Trigonal Ga7P3Bi2Sb2 from first principles

This crystal was built from Ga7P3As2Sb2 (R3m; itself made from GaAs by substitution) by replacing As by Bi.

Structure relaxed by r2SCAN in our DFT code. Relaxed separately: the hybrid r2SCAN0+SOC (our DFT code), PBEsol (our DFT code) and the machine-learned potential PET-OMat-S.

Computing times, on virtual CPUs of a shared AMD EPYC server
Method | k-points | One run
r2SCAN (our DFT code) | 7×7×7 | 2.8 min on 2 CPUs
PBEsol (our DFT code) | 7×7×7 | 3.5 min on 1 CPU
SCAN (VASP) | 7×7×7 | not given
TASK (VASP) | 7×7×7 | not given
r2SCAN0+SOC (our DFT code) | 4×4×4 | 12 min on 16 CPUs
PET-OMat-S | n/a | under 1 s on 1 CPU
One run is the wall time to compute the 14-atom cell from scratch, at fixed geometry with those k-points, plus any analysis of its bands, orbitals and charges, which differs between methods. Semilocal runs correct the energies, forces and stresses of r2SCAN0+SOC (our DFT code) for a coarse k-mesh, and a single run's time leaves them out.

The formation energy's elemental references include orthorhombic P. r2SCAN0 is a global hybrid on r2SCAN. r2SCAN0 typically makes a semiconductor's gap 0.7 eV too wide.

The crystal is trigonal, R3m (No. 160, hexagonal axes), with a = 4.175 Å, c = 71.904 Å. Its sites are P 3a (0, 0, 0.2484), 3a (0, 0, 0.1059), 3a (0, 0, 0.3967); Ga 3a (0, 0, 0.0008), 3a (0, 0, 0.2811), 3a (0, 0, 0.5723), 3a (0, 0, 0.8554), 3a (0, 0, 0.1387), 3a (0, 0, 0.4299), 3a (0, 0, 0.7210); Bi 3a (0, 0, 0.9632), 3a (0, 0, 0.6826); Sb 3a (0, 0, 0.5354), 3a (0, 0, 0.8187).

At 0 K, r2SCAN finds no imaginary vibration at the zone centre.

Property | r2SCAN | r2SCAN0+SOC | PBEsol | PET-OMat-S
Band gap (eV) | 0.00 | 0.40 | 0.00 | n/a
Formation energy (eV/atom) | −0.187 | n/a | −0.094 | −0.109
Volume per atom (Å³) | 25.85 | 25.36 | 25.59 | 26.91
Bulk modulus (GPa) | n/a | n/a | n/a | 49
Highest TO phonon at Γ (cm⁻¹) | 354 | n/a | 345 | 334

It has no band gap in r2SCAN.